Relaxed structures: MgCdZn2Se4

One point defect at a time was put into MgCdZn2Se4: Cd-on-Mg antisite; Mg-on-Cd antisite; Zn interstitial. The perfect cell has 32 atoms. Its lattice was held, and the atoms relaxed.

MgCdZn2Se4 (P3m1), relaxed in HSE06:
{"group": "P3m1", "cell": {"a": 4.147, "c": 13.639}, "sites": [["Cd", "1c", "2/3", "1/3", 0.9989], ["Mg", "1a", 0, 0, 0.2576], ["Se", "1a", 0, 0, 0.4472], ["Se", "1a", 0, 0, 0.9228], ["Se", "1c", "2/3", "1/3", 0.1929], ["Se", "1c", "2/3", "1/3", 0.686], ["Zn", "1a", 0, 0, 0.7417], ["Zn", "1c", "2/3", "1/3", 0.5046]]}

MgCdZn2Se4 (P3m1), relaxed in PBEsol:
{"group": "P3m1", "cell": {"a": 4.103, "c": 13.543}, "sites": [["Cd", "1c", "2/3", "1/3", 0.0016], ["Mg", "1a", 0, 0, 0.7417], ["Se", "1a", 0, 0, 0.0785], ["Se", "1a", 0, 0, 0.5511], ["Se", "1c", "2/3", "1/3", 0.3137], ["Se", "1c", "2/3", "1/3", 0.8085], ["Zn", "1a", 0, 0, 0.2587], ["Zn", "1c", "2/3", "1/3", 0.4945]]}

MgCdZn2Se4 (P3m1), relaxed in r2SCAN+D3(BJ):
{"group": "P3m1", "cell": {"a": 4.102, "c": 13.552}, "sites": [["Cd", "1c", "2/3", "1/3", 0.0007], ["Mg", "1a", 0, 0, 0.7415], ["Se", "1a", 0, 0, 0.0789], ["Se", "1a", 0, 0, 0.552], ["Se", "1c", "2/3", "1/3", 0.3142], ["Se", "1c", "2/3", "1/3", 0.807], ["Zn", "1a", 0, 0, 0.259], ["Zn", "1c", "2/3", "1/3", 0.4949]]}

A neutral Cd-on-Mg antisite in MgCdZn2Se4 (P3m1), 32-atom cell, relaxed in HSE06:
{"group": "P3m1", "cell": {"a": 8.294, "c": 13.639}, "sites": [["Cd", "1a", 0, 0, 0.2589], ["Cd", "1b", "1/3", "2/3", 0.9997], ["Cd", "3d", 0.3341, 0.167, 0.9971], ["Mg", "3d", 0.0005, 0.5002, 0.2581], ["Se", "1a", 0, 0, 0.4525], ["Se", "1a", 0, 0, 0.9226], ["Se", "1b", "1/3", "2/3", 0.1935], ["Se", "1b", "1/3", "2/3", 0.6856], ["Se", "3d", 0.0014, 0.5007, 0.9222], ["Se", "3d", 0.3338, 0.1669, 0.6867], ["Se", "3d", 0.3411, 0.1706, 0.1905], ["Se", "3d", 0.5001, 0.0001, 0.4475], ["Zn", "1a", 0, 0, 0.7416], ["Zn", "1b", "1/3", "2/3", 0.5046], ["Zn", "3d", 0.0006, 0.5003, 0.7416], ["Zn", "3d", 0.3349, 0.1675, 0.5056]]}

A neutral Cd-on-Mg antisite in MgCdZn2Se4 (P3m1), 32-atom cell, relaxed in PBEsol:
{"group": "P3m1", "cell": {"a": 8.207, "c": 13.543}, "sites": [["Cd", "1a", 0, 0, 0.2599], ["Cd", "1b", "1/3", "2/3", 0.9991], ["Cd", "3d", 0.3338, 0.1669, 0.9969], ["Mg", "3d", 0.0008, 0.5004, 0.2589], ["Se", "1a", 0, 0, 0.4532], ["Se", "1a", 0, 0, 0.9211], ["Se", "1b", "1/3", "2/3", 0.1919], ["Se", "1b", "1/3", "2/3", 0.686], ["Se", "3d", 0.0011, 0.5006, 0.921], ["Se", "3d", 0.3337, 0.1669, 0.6868], ["Se", "3d", 0.34, 0.17, 0.1895], ["Se", "3d", 0.5, 0, 0.4492], ["Zn", "1a", 0, 0, 0.7411], ["Zn", "1b", "1/3", "2/3", 0.5056], ["Zn", "3d", 0.0005, 0.5002, 0.7412], ["Zn", "3d", 0.3348, 0.1674, 0.5063]]}

A neutral Cd-on-Mg antisite in MgCdZn2Se4 (P3m1), 32-atom cell, relaxed in r2SCAN:
{"group": "P3m1", "cell": {"a": 8.254, "c": 13.616}, "sites": [["Cd", "1a", 0, 0, 0.2599], ["Cd", "1b", "1/3", "2/3", 0.9999], ["Cd", "3d", 0.334, 0.167, 0.9972], ["Mg", "3d", 0.0006, 0.5003, 0.2587], ["Se", "1a", 0, 0, 0.4535], ["Se", "1a", 0, 0, 0.9211], ["Se", "1b", "1/3", "2/3", 0.1934], ["Se", "1b", "1/3", "2/3", 0.6854], ["Se", "3d", 0.0014, 0.5007, 0.9208], ["Se", "3d", 0.3339, 0.1669, 0.6865], ["Se", "3d", 0.3413, 0.1706, 0.1903], ["Se", "3d", 0.5001, 0.0001, 0.4482], ["Zn", "1a", 0, 0, 0.7411], ["Zn", "1b", "1/3", "2/3", 0.5052], ["Zn", "3d", 0.0006, 0.5003, 0.7412], ["Zn", "3d", 0.3351, 0.1676, 0.5062]]}

A neutral Cd-on-Mg antisite in MgCdZn2Se4 (P3m1), 32-atom cell, relaxed in r2SCAN+D3(BJ):
{"group": "P3m1", "cell": {"a": 8.204, "c": 13.552}, "sites": [["Cd", "1a", 0, 0, 0.2603], ["Cd", "1b", "1/3", "2/3", 0.0004], ["Cd", "3d", 0.334, 0.167, 0.9974], ["Mg", "3d", 0.0005, 0.5003, 0.259], ["Se", "1a", 0, 0, 0.4537], ["Se", "1a", 0, 0, 0.9207], ["Se", "1b", "1/3", "2/3", 0.1937], ["Se", "1b", "1/3", "2/3", 0.6853], ["Se", "3d", 0.0016, 0.5008, 0.9205], ["Se", "3d", 0.3339, 0.167, 0.6864], ["Se", "3d", 0.3414, 0.1707, 0.1903], ["Se", "3d", 0.5001, 0.0001, 0.4481], ["Zn", "1a", 0, 0, 0.7408], ["Zn", "1b", "1/3", "2/3", 0.505], ["Zn", "3d", 0.0006, 0.5003, 0.741], ["Zn", "3d", 0.3352, 0.1676, 0.5062]]}

A neutral Mg-on-Cd antisite in MgCdZn2Se4 (P3m1), 32-atom cell, relaxed in HSE06:
{"group": "P3m1", "cell": {"a": 8.294, "c": 13.639}, "sites": [["Cd", "3d", 0.0011, 0.5006, 0.9984], ["Mg", "1a", 0, 0, 0.9968], ["Mg", "1c", "2/3", "1/3", 0.2577], ["Mg", "3d", 0.1656, 0.3312, 0.2566], ["Se", "1a", 0, 0, 0.1868], ["Se", "1a", 0, 0, 0.6863], ["Se", "1c", "2/3", "1/3", 0.4477], ["Se", "1c", "2/3", "1/3", 0.923], ["Se", "3d", 0.0001, 0.5, 0.1928], ["Se", "3d", 0.0007, 0.5003, 0.6867], ["Se", "3d", 0.163, 0.3259, 0.9249], ["Se", "3d", 0.1665, 0.3329, 0.4467], ["Zn", "1a", 0, 0, 0.5049], ["Zn", "1c", "2/3", "1/3", 0.7419], ["Zn", "3d", 0.0005, 0.5002, 0.5047], ["Zn", "3d", 0.1665, 0.333, 0.7432]]}

A neutral Mg-on-Cd antisite in MgCdZn2Se4 (P3m1), 32-atom cell, relaxed in PBEsol:
{"group": "P3m1", "cell": {"a": 8.207, "c": 13.543}, "sites": [["Cd", "3d", 0.0015, 0.5007, 0.9979], ["Mg", "1a", 0, 0, 0.9967], ["Mg", "1c", "2/3", "1/3", 0.2582], ["Mg", "3d", 0.1657, 0.3315, 0.2577], ["Se", "1a", 0, 0, 0.1866], ["Se", "1a", 0, 0, 0.6865], ["Se", "1c", "2/3", "1/3", 0.4492], ["Se", "1c", "2/3", "1/3", 0.9218], ["Se", "3d", 0.0002, 0.5001, 0.1914], ["Se", "3d", 0.0004, 0.5002, 0.6868], ["Se", "3d", 0.1634, 0.3269, 0.923], ["Se", "3d", 0.1665, 0.333, 0.4486], ["Zn", "1a", 0, 0, 0.5058], ["Zn", "1c", "2/3", "1/3", 0.7416], ["Zn", "3d", 0.0003, 0.5001, 0.5057], ["Zn", "3d", 0.1667, 0.3333, 0.7425]]}

A neutral Mg-on-Cd antisite in MgCdZn2Se4 (P3m1), 32-atom cell, relaxed in r2SCAN:
{"group": "P3m1", "cell": {"a": 8.254, "c": 13.616}, "sites": [["Cd", "3d", 0.0014, 0.5007, 0.9984], ["Mg", "1a", 0, 0, 0.9966], ["Mg", "1c", "2/3", "1/3", 0.2583], ["Mg", "3d", 0.1655, 0.3311, 0.2572], ["Se", "1a", 0, 0, 0.1864], ["Se", "1a", 0, 0, 0.6861], ["Se", "1c", "2/3", "1/3", 0.4484], ["Se", "1c", "2/3", "1/3", 0.9217], ["Se", "3d", 0.0001, 0.5001, 0.1928], ["Se", "3d", 0.0006, 0.5003, 0.6865], ["Se", "3d", 0.1628, 0.3257, 0.9235], ["Se", "3d", 0.1664, 0.3329, 0.4475], ["Zn", "1a", 0, 0, 0.5055], ["Zn", "1c", "2/3", "1/3", 0.7415], ["Zn", "3d", 0.0005, 0.5002, 0.5054], ["Zn", "3d", 0.1666, 0.3331, 0.7428]]}

A neutral Mg-on-Cd antisite in MgCdZn2Se4 (P3m1), 32-atom cell, relaxed in r2SCAN+D3(BJ):
{"group": "P3m1", "cell": {"a": 8.204, "c": 13.552}, "sites": [["Cd", "3d", 0.0014, 0.5007, 0.9988], ["Mg", "1a", 0, 0, 0.9967], ["Mg", "1c", "2/3", "1/3", 0.2586], ["Mg", "3d", 0.1654, 0.3309, 0.2574], ["Se", "1a", 0, 0, 0.1862], ["Se", "1a", 0, 0, 0.686], ["Se", "1c", "2/3", "1/3", 0.4485], ["Se", "1c", "2/3", "1/3", 0.9214], ["Se", "3d", 0.0001, 0.5001, 0.193], ["Se", "3d", 0.0007, 0.5003, 0.6864], ["Se", "3d", 0.1628, 0.3256, 0.9233], ["Se", "3d", 0.1664, 0.3329, 0.4474], ["Zn", "1a", 0, 0, 0.5055], ["Zn", "1c", "2/3", "1/3", 0.7413], ["Zn", "3d", 0.0005, 0.5002, 0.5053], ["Zn", "3d", 0.1666, 0.3331, 0.7426]]}

A neutral Zn interstitial in MgCdZn2Se4 (P3m1), 32-atom cell, relaxed in HSE06:
{"group": "P3m1", "cell": {"a": 8.294, "c": 13.639}, "sites": [["Cd", "1a", 0, 0, 0.9962], ["Cd", "3d", 0.5017, 0.0033, 0.9903], ["Mg", "1c", "2/3", "1/3", 0.2489], ["Mg", "3d", 0.1691, 0.3383, 0.2488], ["Se", "1a", 0, 0, 0.1896], ["Se", "1a", 0, 0, 0.6901], ["Se", "1c", "2/3", "1/3", 0.4403], ["Se", "1c", "2/3", "1/3", 0.9124], ["Se", "3d", 0.001, 0.5005, 0.6811], ["Se", "3d", 0.1613, 0.3225, 0.4454], ["Se", "3d", 0.1662, 0.3325, 0.9185], ["Se", "3d", 0.503, 0.006, 0.182], ["Zn", "1a", 0, 0, 0.5126], ["Zn", "1b", "1/3", "2/3", 0.3558], ["Zn", "1c", "2/3", "1/3", 0.7339], ["Zn", "3d", 0.1674, 0.3348, 0.739], ["Zn", "3d", 0.5017, 0.0034, 0.5012]]}

A neutral Zn interstitial in MgCdZn2Se4 (P3m1), 32-atom cell, relaxed in PBEsol:
{"group": "P3m1", "cell": {"a": 8.207, "c": 13.543}, "sites": [["Cd", "1a", 0, 0, 0.9952], ["Cd", "3d", 0.5018, 0.0037, 0.9902], ["Mg", "1c", "2/3", "1/3", 0.2503], ["Mg", "3d", 0.1689, 0.3377, 0.2497], ["Se", "1a", 0, 0, 0.1878], ["Se", "1a", 0, 0, 0.6914], ["Se", "1c", "2/3", "1/3", 0.4421], ["Se", "1c", "2/3", "1/3", 0.9108], ["Se", "3d", 0.0013, 0.5007, 0.6807], ["Se", "3d", 0.1608, 0.3217, 0.4464], ["Se", "3d", 0.1665, 0.3329, 0.9174], ["Se", "3d", 0.5025, 0.0051, 0.1813], ["Zn", "1a", 0, 0, 0.5147], ["Zn", "1b", "1/3", "2/3", 0.3581], ["Zn", "1c", "2/3", "1/3", 0.7326], ["Zn", "3d", 0.1678, 0.3357, 0.7385], ["Zn", "3d", 0.5008, 0.0016, 0.5009]]}

A neutral Zn interstitial in MgCdZn2Se4 (P3m1), 32-atom cell, relaxed in r2SCAN:
{"group": "P3m1", "cell": {"a": 8.254, "c": 13.616}, "sites": [["Cd", "1a", 0, 0, 0.9987], ["Cd", "3d", 0.5016, 0.0031, 0.9896], ["Mg", "1c", "2/3", "1/3", 0.2493], ["Mg", "3d", 0.1706, 0.3412, 0.2494], ["Se", "1a", 0, 0, 0.1916], ["Se", "1a", 0, 0, 0.6894], ["Se", "1c", "2/3", "1/3", 0.4408], ["Se", "1c", "2/3", "1/3", 0.9106], ["Se", "3d", 0.0012, 0.5006, 0.6809], ["Se", "3d", 0.1615, 0.323, 0.446], ["Se", "3d", 0.1656, 0.3312, 0.9172], ["Se", "3d", 0.5033, 0.0066, 0.181], ["Zn", "1a", 0, 0, 0.5127], ["Zn", "1b", "1/3", "2/3", 0.3586], ["Zn", "1c", "2/3", "1/3", 0.7331], ["Zn", "3d", 0.1672, 0.3345, 0.7386], ["Zn", "3d", 0.5017, 0.0035, 0.5018]]}

A neutral Zn interstitial in MgCdZn2Se4 (P3m1), 32-atom cell, relaxed in r2SCAN+D3(BJ):
{"group": "P3m1", "cell": {"a": 8.204, "c": 13.552}, "sites": [["Cd", "1a", 0, 0, 0.9992], ["Cd", "3d", 0.5017, 0.0033, 0.9899], ["Mg", "1c", "2/3", "1/3", 0.2497], ["Mg", "3d", 0.1705, 0.3411, 0.2496], ["Se", "1a", 0, 0, 0.192], ["Se", "1a", 0, 0, 0.6899], ["Se", "1c", "2/3", "1/3", 0.4408], ["Se", "1c", "2/3", "1/3", 0.91], ["Se", "3d", 0.0014, 0.5007, 0.6806], ["Se", "3d", 0.1612, 0.3223, 0.4459], ["Se", "3d", 0.1656, 0.3311, 0.917], ["Se", "3d", 0.5033, 0.0067, 0.1812], ["Zn", "1a", 0, 0, 0.5134], ["Zn", "1b", "1/3", "2/3", 0.3588], ["Zn", "1c", "2/3", "1/3", 0.7325], ["Zn", "3d", 0.1675, 0.3349, 0.7384], ["Zn", "3d", 0.5016, 0.0031, 0.5014]]}
